Relaxed structures: BiGaSe2Te

Hydrostatic pressure was applied to BiGaSe2Te. The atoms and the lattice relaxed at each pressure.

BiGaSe2Te (P3m1), unstable to distortion according to a learned potential, relaxed in LDA (GPAW):
{"group": "P3m1", "cell": {"a": 3.984, "c": 27.439}, "sites": [["Bi", "1b", "1/3", "2/3", 0.4014], ["Bi", "1b", "1/3", "2/3", 0.6234], ["Bi", "1c", "2/3", "1/3", 0.2595], ["Ga", "1a", 0, 0, 0.7535], ["Ga", "1a", 0, 0, 0.9371], ["Ga", "1c", "2/3", "1/3", 0.0563], ["Se", "1a", 0, 0, 0.3301], ["Se", "1a", 0, 0, 0.5635], ["Se", "1b", "1/3", "2/3", 0.2], ["Se", "1b", "1/3", "2/3", 0.9954], ["Se", "1c", "2/3", "1/3", 0.6935], ["Se", "1c", "2/3", "1/3", 0.8942], ["Te", "1a", 0, 0, 0.1064], ["Te", "1b", "1/3", "2/3", 0.8031], ["Te", "1c", "2/3", "1/3", 0.47]]}

BiGaSe2Te (P3m1), at 0.5 GPa, relaxed in r2SCAN+D3(BJ) (VASP):
{"group": "P3m1", "cell": {"a": 4.007, "c": 28.754}, "sites": [["Bi", "1b", "1/3", "2/3", 0.3996], ["Bi", "1b", "1/3", "2/3", 0.6233], ["Bi", "1c", "2/3", "1/3", 0.262], ["Ga", "1a", 0, 0, 0.7503], ["Ga", "1a", 0, 0, 0.9386], ["Ga", "1c", "2/3", "1/3", 0.0569], ["Se", "1a", 0, 0, 0.3304], ["Se", "1a", 0, 0, 0.5666], ["Se", "1b", "1/3", "2/3", 0.2056], ["Se", "1b", "1/3", "2/3", 0.9968], ["Se", "1c", "2/3", "1/3", 0.6914], ["Se", "1c", "2/3", "1/3", 0.8989], ["Te", "1a", 0, 0, 0.1043], ["Te", "1b", "1/3", "2/3", 0.7973], ["Te", "1c", "2/3", "1/3", 0.4651]]}

BiGaSe2Te (P3m1), at 0.5 GPa, relaxed in rev-vdW-DF2 (VASP):
{"group": "P3m1", "cell": {"a": 4.052, "c": 28.169}, "sites": [["Bi", "1b", "1/3", "2/3", 0.4007], ["Bi", "1b", "1/3", "2/3", 0.6232], ["Bi", "1c", "2/3", "1/3", 0.2604], ["Ga", "1a", 0, 0, 0.7529], ["Ga", "1a", 0, 0, 0.9372], ["Ga", "1c", "2/3", "1/3", 0.057], ["Se", "1a", 0, 0, 0.33], ["Se", "1a", 0, 0, 0.5645], ["Se", "1b", "1/3", "2/3", 0.202], ["Se", "1b", "1/3", "2/3", 0.9957], ["Se", "1c", "2/3", "1/3", 0.6926], ["Se", "1c", "2/3", "1/3", 0.8949], ["Te", "1a", 0, 0, 0.1063], ["Te", "1b", "1/3", "2/3", 0.8018], ["Te", "1c", "2/3", "1/3", 0.4681]]}

BiGaSe2Te (P3m1), at 0.5 GPa, relaxed in LDA (GPAW):
{"group": "P3m1", "cell": {"a": 3.974, "c": 27.293}, "sites": [["Bi", "1b", "1/3", "2/3", 0.4016], ["Bi", "1b", "1/3", "2/3", 0.6232], ["Bi", "1c", "2/3", "1/3", 0.2592], ["Ga", "1a", 0, 0, 0.7537], ["Ga", "1a", 0, 0, 0.9371], ["Ga", "1c", "2/3", "1/3", 0.0564], ["Se", "1a", 0, 0, 0.33], ["Se", "1a", 0, 0, 0.5629], ["Se", "1b", "1/3", "2/3", 0.1992], ["Se", "1b", "1/3", "2/3", 0.9954], ["Se", "1c", "2/3", "1/3", 0.6937], ["Se", "1c", "2/3", "1/3", 0.8938], ["Te", "1a", 0, 0, 0.1068], ["Te", "1b", "1/3", "2/3", 0.8036], ["Te", "1c", "2/3", "1/3", 0.4706]]}

BiGaSe2Te (P3m1), at 1 GPa, relaxed in r2SCAN+D3(BJ) (VASP):
{"group": "P3m1", "cell": {"a": 3.996, "c": 28.534}, "sites": [["Bi", "1b", "1/3", "2/3", 0.3999], ["Bi", "1b", "1/3", "2/3", 0.6232], ["Bi", "1c", "2/3", "1/3", 0.2614], ["Ga", "1a", 0, 0, 0.7509], ["Ga", "1a", 0, 0, 0.9385], ["Ga", "1c", "2/3", "1/3", 0.0571], ["Se", "1a", 0, 0, 0.3302], ["Se", "1a", 0, 0, 0.5659], ["Se", "1b", "1/3", "2/3", 0.2045], ["Se", "1b", "1/3", "2/3", 0.9968], ["Se", "1c", "2/3", "1/3", 0.6917], ["Se", "1c", "2/3", "1/3", 0.8984], ["Te", "1a", 0, 0, 0.1049], ["Te", "1b", "1/3", "2/3", 0.7982], ["Te", "1c", "2/3", "1/3", 0.4659]]}

BiGaSe2Te (P3m1), at 1 GPa, relaxed in rev-vdW-DF2 (VASP):
{"group": "P3m1", "cell": {"a": 4.041, "c": 27.983}, "sites": [["Bi", "1b", "1/3", "2/3", 0.4011], ["Bi", "1b", "1/3", "2/3", 0.6231], ["Bi", "1c", "2/3", "1/3", 0.26], ["Ga", "1a", 0, 0, 0.7532], ["Ga", "1a", 0, 0, 0.937], ["Ga", "1c", "2/3", "1/3", 0.0569], ["Se", "1a", 0, 0, 0.33], ["Se", "1a", 0, 0, 0.5639], ["Se", "1b", "1/3", "2/3", 0.2011], ["Se", "1b", "1/3", "2/3", 0.9956], ["Se", "1c", "2/3", "1/3", 0.6928], ["Se", "1c", "2/3", "1/3", 0.8944], ["Te", "1a", 0, 0, 0.1067], ["Te", "1b", "1/3", "2/3", 0.8025], ["Te", "1c", "2/3", "1/3", 0.469]]}

BiGaSe2Te (P3m1), at 1 GPa, relaxed in LDA (GPAW):
{"group": "P3m1", "cell": {"a": 3.965, "c": 27.164}, "sites": [["Bi", "1b", "1/3", "2/3", 0.4018], ["Bi", "1b", "1/3", "2/3", 0.6231], ["Bi", "1c", "2/3", "1/3", 0.2589], ["Ga", "1a", 0, 0, 0.7538], ["Ga", "1a", 0, 0, 0.9371], ["Ga", "1c", "2/3", "1/3", 0.0564], ["Se", "1a", 0, 0, 0.33], ["Se", "1a", 0, 0, 0.5623], ["Se", "1b", "1/3", "2/3", 0.1985], ["Se", "1b", "1/3", "2/3", 0.9955], ["Se", "1c", "2/3", "1/3", 0.6938], ["Se", "1c", "2/3", "1/3", 0.8936], ["Te", "1a", 0, 0, 0.1072], ["Te", "1b", "1/3", "2/3", 0.804], ["Te", "1c", "2/3", "1/3", 0.4713]]}

BiGaSe2Te (P3m1), at 1.5 GPa, relaxed in r2SCAN+D3(BJ) (VASP):
{"group": "P3m1", "cell": {"a": 3.986, "c": 28.348}, "sites": [["Bi", "1b", "1/3", "2/3", 0.4002], ["Bi", "1b", "1/3", "2/3", 0.623], ["Bi", "1c", "2/3", "1/3", 0.2611], ["Ga", "1a", 0, 0, 0.7511], ["Ga", "1a", 0, 0, 0.9383], ["Ga", "1c", "2/3", "1/3", 0.0572], ["Se", "1a", 0, 0, 0.3302], ["Se", "1a", 0, 0, 0.5652], ["Se", "1b", "1/3", "2/3", 0.2037], ["Se", "1b", "1/3", "2/3", 0.9968], ["Se", "1c", "2/3", "1/3", 0.6917], ["Se", "1c", "2/3", "1/3", 0.8979], ["Te", "1a", 0, 0, 0.1054], ["Te", "1b", "1/3", "2/3", 0.7988], ["Te", "1c", "2/3", "1/3", 0.4667]]}

BiGaSe2Te (P3m1), at 1.5 GPa, relaxed in rev-vdW-DF2 (VASP):
{"group": "P3m1", "cell": {"a": 4.03, "c": 27.833}, "sites": [["Bi", "1b", "1/3", "2/3", 0.4014], ["Bi", "1b", "1/3", "2/3", 0.6229], ["Bi", "1c", "2/3", "1/3", 0.2597], ["Ga", "1a", 0, 0, 0.7533], ["Ga", "1a", 0, 0, 0.9369], ["Ga", "1c", "2/3", "1/3", 0.057], ["Se", "1a", 0, 0, 0.33], ["Se", "1a", 0, 0, 0.5633], ["Se", "1b", "1/3", "2/3", 0.2004], ["Se", "1b", "1/3", "2/3", 0.9956], ["Se", "1c", "2/3", "1/3", 0.6929], ["Se", "1c", "2/3", "1/3", 0.8941], ["Te", "1a", 0, 0, 0.1071], ["Te", "1b", "1/3", "2/3", 0.8029], ["Te", "1c", "2/3", "1/3", 0.4698]]}

BiGaSe2Te (P3m1), at 1.5 GPa, relaxed in LDA (GPAW):
{"group": "P3m1", "cell": {"a": 3.955, "c": 27.047}, "sites": [["Bi", "1b", "1/3", "2/3", 0.402], ["Bi", "1b", "1/3", "2/3", 0.6231], ["Bi", "1c", "2/3", "1/3", 0.2586], ["Ga", "1a", 0, 0, 0.754], ["Ga", "1a", 0, 0, 0.937], ["Ga", "1c", "2/3", "1/3", 0.0563], ["Se", "1a", 0, 0, 0.33], ["Se", "1a", 0, 0, 0.5619], ["Se", "1b", "1/3", "2/3", 0.1979], ["Se", "1b", "1/3", "2/3", 0.9955], ["Se", "1c", "2/3", "1/3", 0.694], ["Se", "1c", "2/3", "1/3", 0.8932], ["Te", "1a", 0, 0, 0.1075], ["Te", "1b", "1/3", "2/3", 0.8045], ["Te", "1c", "2/3", "1/3", 0.4718]]}
